Relaxed structures: LiY2AuO2Te2

A uniaxial stress strained LiY2AuO2Te2 along [100]. Positive strain is tensile. The atoms and the rest of the lattice relaxed, so that the only stress is the imposed one.

LiY2AuO2Te2 (P-4m2), relaxed in HSE06 (our DFT code):
{"group": "P-4m2", "cell": {"a": 4.028, "c": 9.71}, "sites": [["Au", "1b", 0.5, 0.5, 0], ["Li", "1a", 0, 0, 0], ["O", "1c", 0.5, 0.5, 0.5], ["O", "1d", 0, 0, 0.5], ["Te", "2g", 0, 0.5, 0.7997], ["Y", "2g", 0, 0.5, 0.3931]]}

LiY2AuO2Te2 (P-4m2), relaxed in OFR2 (VASP):
{"group": "P-4m2", "cell": {"a": 4.004, "c": 9.592}, "sites": [["Au", "1b", 0.5, 0.5, 0], ["Li", "1a", 0, 0, 0], ["O", "1c", 0.5, 0.5, 0.5], ["O", "1d", 0, 0, 0.5], ["Te", "2g", 0, 0.5, 0.7981], ["Y", "2g", 0, 0.5, 0.3909]]}

LiY2AuO2Te2 (P-4m2), relaxed in SCAN (VASP):
{"group": "P-4m2", "cell": {"a": 4.028, "c": 9.605}, "sites": [["Au", "1b", 0.5, 0.5, 0], ["Li", "1a", 0, 0, 0], ["O", "1c", 0.5, 0.5, 0.5], ["O", "1d", 0, 0, 0.5], ["Te", "2g", 0, 0.5, 0.8025], ["Y", "2g", 0, 0.5, 0.3907]]}

LiY2AuO2Te2 (P-4m2), relaxed in HISS (our DFT code):
{"group": "P-4m2", "cell": {"a": 4.029, "c": 9.697}, "sites": [["Au", "1b", 0.5, 0.5, 0], ["Li", "1a", 0, 0, 0], ["O", "1c", 0.5, 0.5, 0.5], ["O", "1d", 0, 0, 0.5], ["Te", "2g", 0, 0.5, 0.8005], ["Y", "2g", 0, 0.5, 0.3934]]}

LiY2AuO2Te2 (P-4m2), +0.8% uniaxial strain along [100], relaxed in HSE06 (our DFT code):
{"group": "Pmm2", "cell": {"a": 4.021, "b": 4.06, "c": 9.683}, "sites": [["Au", "1d", 0.5, 0.5, 0.0015], ["Li", "1a", 0, 0, 0.999], ["O", "1a", 0, 0, 0.4996], ["O", "1d", 0.5, 0.5, 0.5001], ["Te", "1b", 0, 0.5, 0.7998], ["Te", "1c", 0.5, 0, 0.2002], ["Y", "1b", 0, 0.5, 0.3932], ["Y", "1c", 0.5, 0, 0.6065]]}

LiY2AuO2Te2 (P-4m2), +0.8% uniaxial strain along [100], relaxed in PBEsol (our DFT code):
{"group": "Pmm2", "cell": {"a": 3.994, "b": 4.033, "c": 9.544}, "sites": [["Au", "1d", 0.5, 0.5, 0.0017], ["Li", "1a", 0, 0, 0.999], ["O", "1a", 0, 0, 0.4994], ["O", "1d", 0.5, 0.5, 0.5002], ["Te", "1b", 0, 0.5, 0.7982], ["Te", "1c", 0.5, 0, 0.202], ["Y", "1b", 0, 0.5, 0.391], ["Y", "1c", 0.5, 0, 0.6086]]}

LiY2AuO2Te2 (P-4m2), +0.8% uniaxial strain along [100], relaxed in r2SCAN (our DFT code):
{"group": "Pmm2", "cell": {"a": 4.031, "b": 4.07, "c": 9.694}, "sites": [["Au", "1d", 0.5, 0.5, 0.0016], ["Li", "1a", 0, 0, 0.999], ["O", "1a", 0, 0, 0.4995], ["O", "1d", 0.5, 0.5, 0.5001], ["Te", "1b", 0, 0.5, 0.7996], ["Te", "1c", 0.5, 0, 0.2005], ["Y", "1b", 0, 0.5, 0.3926], ["Y", "1c", 0.5, 0, 0.6071]]}

LiY2AuO2Te2 (P-4m2), +0.8% uniaxial strain along [100], relaxed in SCAN (VASP):
{"group": "Pmm2", "cell": {"a": 4.021, "b": 4.06, "c": 9.575}, "sites": [["Au", "1d", 0.5, 0.5, 0.0014], ["Li", "1a", 0, 0, 0.9995], ["O", "1a", 0, 0, 0.4995], ["O", "1d", 0.5, 0.5, 0.5], ["Te", "1b", 0, 0.5, 0.8026], ["Te", "1c", 0.5, 0, 0.1974], ["Y", "1b", 0, 0.5, 0.3906], ["Y", "1c", 0.5, 0, 0.609]]}

LiY2AuO2Te2 (P-4m2), +0.8% uniaxial strain along [100], relaxed in HISS (our DFT code):
{"group": "Pmm2", "cell": {"a": 4.023, "b": 4.061, "c": 9.67}, "sites": [["Au", "1d", 0.5, 0.5, 0.0015], ["Li", "1a", 0, 0, 0.999], ["O", "1a", 0, 0, 0.4996], ["O", "1d", 0.5, 0.5, 0.5001], ["Te", "1b", 0, 0.5, 0.8006], ["Te", "1c", 0.5, 0, 0.1994], ["Y", "1b", 0, 0.5, 0.3936], ["Y", "1c", 0.5, 0, 0.6061]]}

LiY2AuO2Te2 (P-4m2), +1.6% uniaxial strain along [100], relaxed in HSE06 (our DFT code):
{"group": "Pmm2", "cell": {"a": 4.015, "b": 4.093, "c": 9.655}, "sites": [["Au", "1d", 0.5, 0.5, 0.0031], ["Li", "1a", 0, 0, 0.9981], ["O", "1a", 0, 0, 0.4992], ["O", "1d", 0.5, 0.5, 0.5002], ["Te", "1b", 0, 0.5, 0.7999], ["Te", "1c", 0.5, 0, 0.2002], ["Y", "1b", 0, 0.5, 0.3933], ["Y", "1c", 0.5, 0, 0.606]]}

LiY2AuO2Te2 (P-4m2), +1.6% uniaxial strain along [100], relaxed in PBEsol (our DFT code):
{"group": "Pmm2", "cell": {"a": 3.988, "b": 4.065, "c": 9.514}, "sites": [["Au", "1d", 0.5, 0.5, 0.0033], ["Li", "1a", 0, 0, 0.9981], ["O", "1a", 0, 0, 0.4989], ["O", "1d", 0.5, 0.5, 0.5004], ["Te", "1b", 0, 0.5, 0.7983], ["Te", "1c", 0.5, 0, 0.202], ["Y", "1b", 0, 0.5, 0.391], ["Y", "1c", 0.5, 0, 0.6081]]}

LiY2AuO2Te2 (P-4m2), +1.6% uniaxial strain along [100], relaxed in r2SCAN (our DFT code):
{"group": "Pmm2", "cell": {"a": 4.025, "b": 4.102, "c": 9.665}, "sites": [["Au", "1d", 0.5, 0.5, 0.0032], ["Li", "1a", 0, 0, 0.9981], ["O", "1a", 0, 0, 0.4991], ["O", "1d", 0.5, 0.5, 0.5002], ["Te", "1b", 0, 0.5, 0.7997], ["Te", "1c", 0.5, 0, 0.2004], ["Y", "1b", 0, 0.5, 0.3927], ["Y", "1c", 0.5, 0, 0.6066]]}

LiY2AuO2Te2 (P-4m2), +1.6% uniaxial strain along [100], relaxed in OFR2 (VASP):
{"group": "Pmm2", "cell": {"a": 3.993, "b": 4.068, "c": 9.534}, "sites": [["Au", "1d", 0.5, 0.5, 0.0029], ["Li", "1a", 0, 0, 0.9991], ["O", "1a", 0, 0, 0.4988], ["O", "1d", 0.5, 0.5, 0.5002], ["Te", "1b", 0, 0.5, 0.7984], ["Te", "1c", 0.5, 0, 0.2017], ["Y", "1b", 0, 0.5, 0.3909], ["Y", "1c", 0.5, 0, 0.6079]]}

LiY2AuO2Te2 (P-4m2), +1.6% uniaxial strain along [100], relaxed in SCAN (VASP):
{"group": "Pmm2", "cell": {"a": 4.015, "b": 4.092, "c": 9.543}, "sites": [["Au", "1d", 0.5, 0.5, 0.0031], ["Li", "1a", 0, 0, 0.9989], ["O", "1a", 0, 0, 0.499], ["O", "1d", 0.5, 0.5, 0.5], ["Te", "1b", 0, 0.5, 0.8026], ["Te", "1c", 0.5, 0, 0.1973], ["Y", "1b", 0, 0.5, 0.3906], ["Y", "1c", 0.5, 0, 0.6084]]}

LiY2AuO2Te2 (P-4m2), +1.6% uniaxial strain along [100], relaxed in HISS (our DFT code):
{"group": "Pmm2", "cell": {"a": 4.017, "b": 4.093, "c": 9.642}, "sites": [["Au", "1d", 0.5, 0.5, 0.0031], ["Li", "1a", 0, 0, 0.9981], ["O", "1a", 0, 0, 0.4992], ["O", "1d", 0.5, 0.5, 0.5002], ["Te", "1b", 0, 0.5, 0.8007], ["Te", "1c", 0.5, 0, 0.1994], ["Y", "1b", 0, 0.5, 0.3938], ["Y", "1c", 0.5, 0, 0.6056]]}

LiY2AuO2Te2 (P-4m2), +2.4% uniaxial strain along [100], relaxed in HSE06 (our DFT code):
{"group": "Pmm2", "cell": {"a": 4.009, "b": 4.125, "c": 9.627}, "sites": [["Au", "1d", 0.5, 0.5, 0.0047], ["Li", "1a", 0, 0, 0.9971], ["O", "1a", 0, 0, 0.4988], ["O", "1d", 0.5, 0.5, 0.5002], ["Te", "1b", 0, 0.5, 0.8001], ["Te", "1c", 0.5, 0, 0.2001], ["Y", "1b", 0, 0.5, 0.3934], ["Y", "1c", 0.5, 0, 0.6055]]}

LiY2AuO2Te2 (P-4m2), +2.4% uniaxial strain along [100], relaxed in PBEsol (our DFT code):
{"group": "Pmm2", "cell": {"a": 3.981, "b": 4.097, "c": 9.484}, "sites": [["Au", "1d", 0.5, 0.5, 0.005], ["Li", "1a", 0, 0, 0.9972], ["O", "1a", 0, 0, 0.4985], ["O", "1d", 0.5, 0.5, 0.5005], ["Te", "1b", 0, 0.5, 0.7984], ["Te", "1c", 0.5, 0, 0.202], ["Y", "1b", 0, 0.5, 0.391], ["Y", "1c", 0.5, 0, 0.6075]]}

LiY2AuO2Te2 (P-4m2), +2.4% uniaxial strain along [100], relaxed in r2SCAN (our DFT code):
{"group": "Pmm2", "cell": {"a": 4.019, "b": 4.134, "c": 9.636}, "sites": [["Au", "1d", 0.5, 0.5, 0.0049], ["Li", "1a", 0, 0, 0.9971], ["O", "1a", 0, 0, 0.4988], ["O", "1d", 0.5, 0.5, 0.5002], ["Te", "1b", 0, 0.5, 0.7998], ["Te", "1c", 0.5, 0, 0.2003], ["Y", "1b", 0, 0.5, 0.3927], ["Y", "1c", 0.5, 0, 0.6061]]}

LiY2AuO2Te2 (P-4m2), +2.4% uniaxial strain along [100], relaxed in LDA (VASP):
{"group": "Pmm2", "cell": {"a": 3.95, "b": 4.063, "c": 9.382}, "sites": [["Au", "1d", 0.5, 0.5, 0.0049], ["Li", "1a", 0, 0, 0.9972], ["O", "1a", 0, 0, 0.4983], ["O", "1d", 0.5, 0.5, 0.5006], ["Te", "1b", 0, 0.5, 0.7979], ["Te", "1c", 0.5, 0, 0.2025], ["Y", "1b", 0, 0.5, 0.3902], ["Y", "1c", 0.5, 0, 0.6083]]}

LiY2AuO2Te2 (P-4m2), +2.4% uniaxial strain along [100], relaxed in OFR2 (VASP):
{"group": "Pmm2", "cell": {"a": 3.983, "b": 4.1, "c": 9.527}, "sites": [["Au", "1d", 0.5, 0.5, 0.0053], ["Li", "1a", 0, 0, 0.9955], ["O", "1a", 0, 0, 0.4988], ["O", "1d", 0.5, 0.5, 0.5007], ["Te", "1b", 0, 0.5, 0.7987], ["Te", "1c", 0.5, 0, 0.2016], ["Y", "1b", 0, 0.5, 0.3914], ["Y", "1c", 0.5, 0, 0.6078]]}

LiY2AuO2Te2 (P-4m2), +2.4% uniaxial strain along [100], relaxed in SCAN (VASP):
{"group": "Pmm2", "cell": {"a": 4.007, "b": 4.124, "c": 9.523}, "sites": [["Au", "1d", 0.5, 0.5, 0.0058], ["Li", "1a", 0, 0, 0.9961], ["O", "1a", 0, 0, 0.4988], ["O", "1d", 0.5, 0.5, 0.5001], ["Te", "1b", 0, 0.5, 0.8029], ["Te", "1c", 0.5, 0, 0.1973], ["Y", "1b", 0, 0.5, 0.3908], ["Y", "1c", 0.5, 0, 0.608]]}

LiY2AuO2Te2 (P-4m2), +2.4% uniaxial strain along [100], relaxed in HISS (our DFT code):
{"group": "Pmm2", "cell": {"a": 4.012, "b": 4.126, "c": 9.614}, "sites": [["Au", "1d", 0.5, 0.5, 0.0047], ["Li", "1a", 0, 0, 0.9971], ["O", "1a", 0, 0, 0.4988], ["O", "1d", 0.5, 0.5, 0.5003], ["Te", "1b", 0, 0.5, 0.8008], ["Te", "1c", 0.5, 0, 0.1992], ["Y", "1b", 0, 0.5, 0.3939], ["Y", "1c", 0.5, 0, 0.6051]]}

LiY2AuO2Te2 (P-4m2), +2.4% uniaxial strain along [100], other dimensions held, relaxed in HSE06 (our DFT code):
{"group": "Pmm2", "cell": {"a": 4.028, "b": 4.125, "c": 9.71}, "sites": [["Au", "1d", 0.5, 0.5, 0.0039], ["Li", "1a", 0, 0, 0.9976], ["O", "1a", 0, 0, 0.4991], ["O", "1d", 0.5, 0.5, 0.5002], ["Te", "1b", 0, 0.5, 0.8004], ["Te", "1c", 0.5, 0, 0.1997], ["Y", "1b", 0, 0.5, 0.3945], ["Y", "1c", 0.5, 0, 0.6047]]}

LiY2AuO2Te2 (P-4m2), +2.4% uniaxial strain along [100], other dimensions held, relaxed in PBEsol (our DFT code):
{"group": "Pmm2", "cell": {"a": 4.001, "b": 4.097, "c": 9.573}, "sites": [["Au", "1d", 0.5, 0.5, 0.0041], ["Li", "1a", 0, 0, 0.9976], ["O", "1a", 0, 0, 0.4988], ["O", "1d", 0.5, 0.5, 0.5004], ["Te", "1b", 0, 0.5, 0.7989], ["Te", "1c", 0.5, 0, 0.2014], ["Y", "1b", 0, 0.5, 0.3922], ["Y", "1c", 0.5, 0, 0.6066]]}

LiY2AuO2Te2 (P-4m2), +2.4% uniaxial strain along [100], other dimensions held, relaxed in r2SCAN (our DFT code):
{"group": "Pmm2", "cell": {"a": 4.037, "b": 4.134, "c": 9.722}, "sites": [["Au", "1d", 0.5, 0.5, 0.004], ["Li", "1a", 0, 0, 0.9976], ["O", "1a", 0, 0, 0.499], ["O", "1d", 0.5, 0.5, 0.5002], ["Te", "1b", 0, 0.5, 0.8002], ["Te", "1c", 0.5, 0, 0.2], ["Y", "1b", 0, 0.5, 0.3938], ["Y", "1c", 0.5, 0, 0.6053]]}

LiY2AuO2Te2 (P-4m2), +2.4% uniaxial strain along [100], other dimensions held, relaxed in OFR2 (VASP):
{"group": "Pmm2", "cell": {"a": 4.004, "b": 4.1, "c": 9.591}, "sites": [["Au", "1d", 0.5, 0.5, 0.004], ["Li", "1a", 0, 0, 0.9977], ["O", "1a", 0, 0, 0.4988], ["O", "1d", 0.5, 0.5, 0.5003], ["Te", "1b", 0, 0.5, 0.799], ["Te", "1c", 0.5, 0, 0.2012], ["Y", "1b", 0, 0.5, 0.3922], ["Y", "1c", 0.5, 0, 0.6068]]}

LiY2AuO2Te2 (P-4m2), +2.4% uniaxial strain along [100], other dimensions held, relaxed in HISS (our DFT code):
{"group": "Pmm2", "cell": {"a": 4.029, "b": 4.126, "c": 9.697}, "sites": [["Au", "1d", 0.5, 0.5, 0.0039], ["Li", "1a", 0, 0, 0.9976], ["O", "1a", 0, 0, 0.4991], ["O", "1d", 0.5, 0.5, 0.5002], ["Te", "1b", 0, 0.5, 0.8012], ["Te", "1c", 0.5, 0, 0.1988], ["Y", "1b", 0, 0.5, 0.3949], ["Y", "1c", 0.5, 0, 0.6043]]}
